Relaxed structures: MnPdSb

In MnPdSb, the spins of the Mn atoms were started parallel, alternating in sign from one plane of Mn to the next, or absent. Indices refer to the conventional cell of the ordered crystal (F-43m). The atoms, the lattice and the sizes of the moments relaxed in each state.

MnPdSb (F-43m), spins ferromagnetic, relaxed in PBE (VASP):
{"group": "F-43m", "cell": {"a": 6.218}, "sites": [["Mn", "4b", 0, 0, 0.5], ["Pd", "4c", 0.25, 0.25, 0.25], ["Sb", "4a", 0, 0, 0]]}

MnPdSb (started in F-43m), spins alternating (001) planes, relaxed in PBE (VASP):
{"group": "I-4m2", "cell": {"a": 4.439, "c": 6.155}, "sites": [["Mn", "2b", 0, 0, 0.5], ["Pd", "2d", 0, 0.5, 0.75], ["Sb", "2a", 0, 0, 0]]}

MnPdSb (started in F-43m), spins alternating (111) planes, relaxed in PBE (VASP):
{"group": "R3m", "cell": {"a": 4.455, "c": 10.578}, "sites": [["Mn", "3a", 0, 0, 0.4944], ["Pd", "3a", 0, 0, 0.75], ["Sb", "3a", 0, 0, 0.0056]]}

MnPdSb (F-43m), no spin, relaxed in PBE (VASP):
{"group": "F-43m", "cell": {"a": 6.057}, "sites": [["Mn", "4b", 0, 0, 0.5], ["Pd", "4c", 0.25, 0.25, 0.25], ["Sb", "4a", 0, 0, 0]]}
